Relaxed structures: KSbN2O8

Biaxial strain was applied to KSbN2O8 in the (0001) plane. Positive strain is tensile. Indices refer to the conventional cell of the ordered crystal (R-3). The atoms and the rest of the lattice relaxed, so that the only stress is the imposed one.

KSbN2O8 (R-3), -3% biaxial strain in the (0001) plane, relaxed in PBE (GPAW):
{"group": "R-3", "cell": {"a": 4.473, "c": 24.844}, "sites": [["K", "3b", 0, 0, 0.5], ["N", "6c", 0, 0, 0.262], ["O", "6c", 0, 0, 0.2117], ["O", "18f", 0.011, 0.3074, 0.2828], ["Sb", "3a", 0, 0, 0]]}

KSbN2O8 (R-3), -1.5% biaxial strain in the (0001) plane, relaxed in PBE (GPAW):
{"group": "R-3", "cell": {"a": 4.542, "c": 24.467}, "sites": [["K", "3b", 0, 0, 0.5], ["N", "6c", 0, 0, 0.2614], ["O", "6c", 0, 0, 0.2105], ["O", "18f", 0.0064, 0.7041, 0.2825], ["Sb", "3a", 0, 0, 0]]}

KSbN2O8 (R-3), +1.5% biaxial strain in the (0001) plane, relaxed in PBE (GPAW):
{"group": "R-3", "cell": {"a": 4.68, "c": 23.724}, "sites": [["K", "3b", 0, 0, 0.5], ["N", "6c", 0, 0, 0.2603], ["O", "6c", 0, 0, 0.208], ["O", "18f", 0.0036, 0.7082, 0.7181], ["Sb", "3a", 0, 0, 0]]}

KSbN2O8 (R-3), +3% biaxial strain in the (0001) plane, relaxed in PBE (GPAW):
{"group": "R-3", "cell": {"a": 4.749, "c": 23.354}, "sites": [["K", "3b", 0, 0, 0.5], ["N", "6c", 0, 0, 0.2596], ["O", "6c", 0, 0, 0.2067], ["O", "18f", 0.0087, 0.7136, 0.7184], ["Sb", "3a", 0, 0, 0]]}

KSbN2O8 (R-3), +3% biaxial strain in the (0001) plane, other dimensions held, relaxed in PBE (GPAW):
{"group": "R-3", "cell": {"a": 4.749, "c": 24.094}, "sites": [["K", "3b", 0, 0, 0.5], ["N", "6c", 0, 0, 0.2617], ["O", "6c", 0, 0, 0.2102], ["O", "18f", 0.0093, 0.7141, 0.7171], ["Sb", "3a", 0, 0, 0]]}
